Relaxed structures: Pb2NbSnO6

In Pb2NbSnO6, every Pb atom was replaced by Ca, Sr or Ba. Each began in the structure of Pb2NbSnO6, and the atoms and the lattice relaxed within its symmetry.

Ca2NbSnO6 (P4/mmm), held on the lattice of Pb2NbSnO6, relaxed in PBEsol (VASP):
{"group": "P4/mmm", "cell": {"a": 4.077, "c": 8.152}, "sites": [["Ca", "2g", 0, 0, 0.2473], ["Nb", "1d", 0.5, 0.5, 0.5], ["O", "2e", 0, 0.5, 0.5], ["O", "2f", 0, 0.5, 0], ["O", "2h", 0.5, 0.5, 0.2556], ["Sn", "1c", 0.5, 0.5, 0]]}
